Relaxed structures: InAlO3

Biaxial strain was applied to InAlO3 in the (0001) plane. Positive strain is tensile. Indices refer to the conventional cell of the ordered crystal (P63/mmc). The atoms and the rest of the lattice relaxed, so that the only stress is the imposed one.

InAlO3 (P63/mmc), relaxed in LAK (VASP):
{"group": "P6_3/mmc", "cell": {"a": 3.276, "c": 11.927}, "sites": [["Al", "2d", "1/3", "2/3", 0.75], ["In", "2a", 0, 0, 0], ["O", "2b", 0, 0, 0.25], ["O", "4f", "1/3", "2/3", 0.5921]]}

InAlO3 (P63/mmc), -1.5% biaxial strain in the (0001) plane, relaxed in r2SCAN (VASP):
{"group": "P6_3/mmc", "cell": {"a": 3.204, "c": 12.037}, "sites": [["Al", "2d", "1/3", "2/3", 0.75], ["In", "2a", 0, 0, 0], ["O", "2b", 0, 0, 0.25], ["O", "4f", "1/3", "2/3", 0.593]]}

InAlO3 (P63/mmc), -1.5% biaxial strain in the (0001) plane, relaxed in PBEsol (GPAW):
{"group": "P6_3/mmc", "cell": {"a": 3.209, "c": 12.064}, "sites": [["Al", "2d", "1/3", "2/3", 0.75], ["In", "2a", 0, 0, 0], ["O", "2b", 0, 0, 0.25], ["O", "4f", "1/3", "2/3", 0.5922]]}

InAlO3 (P63/mmc), -1.5% biaxial strain in the (0001) plane, relaxed in LAK (VASP):
{"group": "P6_3/mmc", "cell": {"a": 3.227, "c": 12.079}, "sites": [["Al", "2d", "1/3", "2/3", 0.75], ["In", "2a", 0, 0, 0], ["O", "2b", 0, 0, 0.25], ["O", "4f", "1/3", "2/3", 0.5931]]}

InAlO3 (P63/mmc), -0.75% biaxial strain in the (0001) plane, relaxed in r2SCAN (VASP):
{"group": "P6_3/mmc", "cell": {"a": 3.229, "c": 11.962}, "sites": [["Al", "2d", "1/3", "2/3", 0.75], ["In", "2a", 0, 0, 0], ["O", "2b", 0, 0, 0.25], ["O", "4f", "1/3", "2/3", 0.5925]]}

InAlO3 (P63/mmc), -0.75% biaxial strain in the (0001) plane, relaxed in PBEsol (GPAW):
{"group": "P6_3/mmc", "cell": {"a": 3.233, "c": 11.987}, "sites": [["Al", "2d", "1/3", "2/3", 0.75], ["In", "2a", 0, 0, 0], ["O", "2b", 0, 0, 0.25], ["O", "4f", "1/3", "2/3", 0.5917]]}

InAlO3 (P63/mmc), -0.75% biaxial strain in the (0001) plane, relaxed in LAK (VASP):
{"group": "P6_3/mmc", "cell": {"a": 3.251, "c": 12.006}, "sites": [["Al", "2d", "1/3", "2/3", 0.75], ["In", "2a", 0, 0, 0], ["O", "2b", 0, 0, 0.25], ["O", "4f", "1/3", "2/3", 0.5926]]}

InAlO3 (P63/mmc), +0.75% biaxial strain in the (0001) plane, relaxed in r2SCAN (VASP):
{"group": "P6_3/mmc", "cell": {"a": 3.277, "c": 11.807}, "sites": [["Al", "2d", "1/3", "2/3", 0.75], ["In", "2a", 0, 0, 0], ["O", "2b", 0, 0, 0.25], ["O", "4f", "1/3", "2/3", 0.5915]]}

InAlO3 (P63/mmc), +0.75% biaxial strain in the (0001) plane, relaxed in PBEsol (GPAW):
{"group": "P6_3/mmc", "cell": {"a": 3.282, "c": 11.832}, "sites": [["Al", "2d", "1/3", "2/3", 0.75], ["In", "2a", 0, 0, 0], ["O", "2b", 0, 0, 0.25], ["O", "4f", "1/3", "2/3", 0.5906]]}

InAlO3 (P63/mmc), +0.75% biaxial strain in the (0001) plane, relaxed in LAK (VASP):
{"group": "P6_3/mmc", "cell": {"a": 3.301, "c": 11.847}, "sites": [["Al", "2d", "1/3", "2/3", 0.75], ["In", "2a", 0, 0, 0], ["O", "2b", 0, 0, 0.25], ["O", "4f", "1/3", "2/3", 0.5916]]}

InAlO3 (P63/mmc), +1.5% biaxial strain in the (0001) plane, relaxed in r2SCAN (VASP):
{"group": "P6_3/mmc", "cell": {"a": 3.302, "c": 11.729}, "sites": [["Al", "2d", "1/3", "2/3", 0.75], ["In", "2a", 0, 0, 0], ["O", "2b", 0, 0, 0.25], ["O", "4f", "1/3", "2/3", 0.591]]}

InAlO3 (P63/mmc), +1.5% biaxial strain in the (0001) plane, relaxed in PBEsol (GPAW):
{"group": "P6_3/mmc", "cell": {"a": 3.306, "c": 11.753}, "sites": [["Al", "2d", "1/3", "2/3", 0.75], ["In", "2a", 0, 0, 0], ["O", "2b", 0, 0, 0.25], ["O", "4f", "1/3", "2/3", 0.5901]]}

InAlO3 (P63/mmc), +1.5% biaxial strain in the (0001) plane, relaxed in LAK (VASP):
{"group": "P6_3/mmc", "cell": {"a": 3.325, "c": 11.767}, "sites": [["Al", "2d", "1/3", "2/3", 0.75], ["In", "2a", 0, 0, 0], ["O", "2b", 0, 0, 0.25], ["O", "4f", "1/3", "2/3", 0.5911]]}

InAlO3 (P63/mmc), +1.5% biaxial strain in the (0001) plane, other dimensions held, relaxed in r2SCAN (VASP):
{"group": "P6_3/mmc", "cell": {"a": 3.302, "c": 11.885}, "sites": [["Al", "2d", "1/3", "2/3", 0.75], ["In", "2a", 0, 0, 0], ["O", "2b", 0, 0, 0.25], ["O", "4f", "1/3", "2/3", 0.5914]]}

InAlO3 (P63/mmc), +1.5% biaxial strain in the (0001) plane, other dimensions held, relaxed in PBEsol (GPAW):
{"group": "P6_3/mmc", "cell": {"a": 3.306, "c": 11.913}, "sites": [["Al", "2d", "1/3", "2/3", 0.75], ["In", "2a", 0, 0, 0], ["O", "2b", 0, 0, 0.25], ["O", "4f", "1/3", "2/3", 0.5905]]}

InAlO3 (P63/mmc), +1.5% biaxial strain in the (0001) plane, other dimensions held, relaxed in LAK (VASP):
{"group": "P6_3/mmc", "cell": {"a": 3.325, "c": 11.927}, "sites": [["Al", "2d", "1/3", "2/3", 0.75], ["In", "2a", 0, 0, 0], ["O", "2b", 0, 0, 0.25], ["O", "4f", "1/3", "2/3", 0.5914]]}
